Crystal record: Cr2Ge2STe3 (R3m)

Cr2Ge2STe3 was modelled from Sn2Ge2STe3 (R3m; itself made from GeTe by substitution) by replacing Sn by Cr.

r2SCAN: meta-GGA DFT, gave the structure
PBEsol: plane-wave DFT, relaxed for itself
SevenNet-0: machine-learned potential, relaxed for itself

Computing times, on virtual CPUs of a shared AMD EPYC server
Method | k-points | One run
r2SCAN | 9×9×9 | 3.2 min on 2 CPUs
PBEsol | 9×9×9 | 2.7 min on 1 CPU
r2SCAN (second run) | 9×9×9 | 2 min on 2 CPUs
HSE06 | 5×5×5 | 76 s on 6 CPUs
SevenNet-0 | n/a | under 1 s on 1 CPU
PBEsol+DMFT (w2dynamics) | 10×10×10 | not given
One run is the wall time to compute the 8-atom cell from scratch, at fixed geometry with those k-points, plus any analysis of its bands, orbitals and charges, which differs between methods. DMFT's k-points and times are for primitive cells, which can have fewer atoms, and one run covers its bands and all the iterations of its loop.

A machine-learned potential finds that this structure, once disturbed, distorts and gains at least 13 meV per atom. The formation energy's elemental references include the S8 molecule. Bulk Cr2Ge2STe3 was computed with parallel spins. At its relaxed geometry under PBEsol, the lower of two antiparallel starts ends about 35 meV per magnetic atom higher, and no other order was tried.

The crystal is trigonal (R3m). Its primitive cell in POSCAR format:
Cr2Ge2STe3
1.0
-4.0329 0 0
2.0165 -3.4926 0
2.0165 1.1642 13.1401
S Ge Cr Te
1 2 2 3
Direct
0.7618 0.3809 0.1428
0.0144 0.0072 0.0216
0.5004 0.2502 0.7506
0.9918 0.4959 0.4877
0.4879 0.7439 0.2318
0.2595 0.6297 0.8892
0.7425 0.8712 0.6137
0.2417 0.1208 0.3625

Formation energy (eV/atom): r2SCAN gives −0.207, PBEsol gives −0.029, SevenNet-0 gives −0.160
Spin moment per atom (μB): r2SCAN gives 1.00, PBEsol gives 1.00
Volume per atom (Å³): r2SCAN gives 23.14, PBEsol gives 22.01, SevenNet-0 gives 23.21
Bulk modulus (GPa): SevenNet-0 gives 63

It has no band gap in r2SCAN. Dynamical mean-field theory (PBEsol+DMFT in w2dynamics; U = 4.5 eV and J = 0.7 eV on Cr d; a static U of 3 eV on S p and 2 eV on Te p) describes the paramagnet at 600 K. Such results depend on U and J, and some true Mott insulators stay metals. The paramagnet is a bad metal, in which d electrons of Cr scatter too strongly to form quasiparticles, so it has no mass enhancement. It has unscreened d moments of up to 4.2 μB.

At 0 K, r2SCAN finds it unstable, with imaginary vibration at the zone centre (down to 69i cm⁻¹), though PBEsol finds no imaginary vibration at the zone centre.